Crystal record: Au2PTe3I2 (Pm)

This crystal was built from AuTe2I (Pmma) by replacing 25% of the Te by P in an ordered pattern.

Method
VASP relaxed the cell in PBEsol, with PBE PAW potentials (P, Te, I, Au), a 450 eV cutoff, Gaussian smearing of 0.1 eV. A copy was also relaxed with the machine-learned potential PET-OMat-S.

Computing times, on virtual CPUs of a shared server
Method | k-points | One run
PBEsol (VASP) | 3×9×8 | 3.8 min on 1 CPU
PET-OMat-S | n/a | under 1 s on 1 CPU
One run is the wall time to compute the 8-atom cell from scratch, at fixed geometry with those k-points, plus any analysis of its bands, orbitals and charges, which differs between methods.

A machine-learned potential finds that this structure, once disturbed, distorts and gains at least 23 meV per atom. The density of states is a broadened average over interpolated bands, and can be 20% or more from the value at the Fermi level itself. The formation energy's elemental references include the I2 molecule and orthorhombic P.

Properties
Method | Formation energy (eV/atom) | Volume per atom (Å³) | Bulk modulus (GPa) | Density of states within 0.4 eV of E_F (states/eV per atom)
PBEsol | −0.110 | 28.20 | n/a | 0.32
PET-OMat-S | −0.098 | 30.33 | 30 | n/a

It has no band gap in PBEsol, and the states at the Fermi level are mainly I p and Te p.

Stability
At 0 K, PET-OMat-S finds a vibration that is very soft or unstable.

Structure
data_Au2PTe3I2
_symmetry_space_group_name_H-M 'Pm'
_symmetry_Int_Tables_number 6
_cell_length_a 4.507
_cell_length_b 4.01
_cell_length_c 12.493
_cell_angle_alpha 90
_cell_angle_beta 92.44
_cell_angle_gamma 90
loop_
_atom_site_label
_atom_site_fract_x
_atom_site_fract_y
_atom_site_fract_z
P1 0.82 0.5 0.5735
Te1 0.2093 0.5 0.4335
Te2 0.7809 0.5 0.9063
Te3 0.1881 0.5 0.0834
I1 0.7489 0 0.2494
I2 0.217 0 0.7424
Au1 0.5492 0 0.5155
Au2 0.4867 0 0.9959